Relaxed structures: BaMoO4

In BaMoO4, a fraction x of the Mo atoms was replaced by W. Every composition used one cell of 12 atoms with 2 of these sites, and the atoms and the lattice relaxed.

BaMoO4 (I41/a), relaxed in LDA (ABINIT):
{"group": "I4_1/a", "origin": 2, "cell": {"a": 5.524, "c": 12.386}, "sites": [["Ba", "4b", 0, 0.25, 0.625], ["Mo", "4a", 0, 0.25, 0.125], ["O", "16f", 0.1299, 0.019, 0.2047]]}

Ba2MoWO8 (I-4), relaxed in PBEsol (VASP):
{"group": "I-4", "cell": {"a": 5.595, "c": 12.567}, "sites": [["Ba", "2b", 0, 0, 0.5], ["Ba", "2c", 0, 0.5, 0.25], ["Mo", "2d", 0, 0.5, 0.75], ["O", "8g", 0.1275, 0.2697, 0.671], ["O", "8g", 0.1277, 0.7661, 0.0796], ["W", "2a", 0, 0, 0]]}

Ba2MoWO8 (I-4), relaxed in LDA (ABINIT):
{"group": "I-4", "cell": {"a": 5.538, "c": 12.339}, "sites": [["Ba", "2b", 0, 0, 0.5], ["Ba", "2c", 0, 0.5, 0.25], ["Mo", "2d", 0, 0.5, 0.75], ["O", "8g", 0.1321, 0.7693, 0.0803], ["O", "8g", 0.1325, 0.2715, 0.6698], ["W", "2a", 0, 0, 0]]}
